Computed properties of Ca2PI (R3m)

The starting structure is a calculated one from the Alexandria database (agm005124229).

How was it computed?
r2SCAN: meta-GGA DFT (VASP), gave the structure
HSE06: hybrid DFT (VASP), at the r2SCAN geometry

Computing times, on virtual CPUs of a shared Intel Xeon server
Method | k-points | One run
r2SCAN (VASP) | 9×9×9 | not given
r2SCAN+D3(BJ) (GPAW) | 9×9×9 | 16 min on 2 CPUs
TASK (GPAW) | 9×9×9 | 13 min on 2 CPUs
r2SCANh (VASP) | 5×5×5 | not given
HSE06 (VASP) | 5×5×5 | not given
RPA@r2SCAN (VASP) | n/a | not given
One run is the wall time to compute the 4-atom cell from scratch, at fixed geometry with those k-points, plus any analysis of its bands, orbitals and charges, which differs between methods. The RPA's time for a cell covers about twenty starts of its program, on the primitive cell and several k-meshes, which count as one run.

Spin-orbit coupling is left out of the properties listed below, though the crystal holds I. The formation energy's elemental references include the I2 molecule and orthorhombic P. For the thermal conductivity, force constants were fitted to randomly displaced supercells, with k-meshes of their own, for the phonons' Boltzmann equation with three-phonon, four-phonon and isotope scattering. The crystal is perfect, ordered and at its 0 K volume, and conduction and scattering by electrons are left out. With r2SCAN or PBEsol, half of about 90 measured crystals came within a fifth and nine in ten within a factor of 2, not counting the softest and most anharmonic, for which no value is given. Heat that tunnels between modes is added, by Wigner's formula. Where no program gave Born charges under r2SCAN, PBEsol's were used, which in eleven tests changed a value by up to 4%. A learned potential lacks long-range dipole forces, and is typically 10 to 25% from DFT.

Where are the atoms?
The crystal is trigonal (R3m). Its primitive cell in POSCAR format:
Ca2PI
1.0
-4.2704 0 0
2.1352 -3.6982 0
2.1352 1.2327 7.6792
P Ca I
1 2 1
Direct
0.7914 0.3957 0.1872
0.9998 0.9999 0.9996
0.5824 0.7912 0.3736
0.4488 0.2244 0.6732

What is known of its stability?
At 0 K, r2SCAN finds no imaginary vibration at the zone centre. The RPA's numerical error is about 5 meV per atom in a crystal with a clear gap and 15 in one without, or at times three times that, so it doesn't resolve smaller differences. In RPA@r2SCAN (VASP), at the r2SCAN geometry, this crystal's formation energy from the elements is −1.592 eV/atom.

What does the calculation predict?
Property | Method and value
Band gap (eV) | r2SCAN gives 2.06, HSE06 gives 2.51
Formation energy (eV/atom) | r2SCAN gives −1.641
Volume per atom (Å³) | r2SCAN gives 30.32
Mean lattice thermal conductivity at 300 K (W/(m K)) | r2SCAN gives 2.17

In r2SCAN the gap is indirect; the valence edge is mainly P p and Ca d; the conduction edge is mainly Ca d.

What has been measured?
A sample of this composition has been made, with a cell that fits R-3m (Hadenfeldt et al., 1988).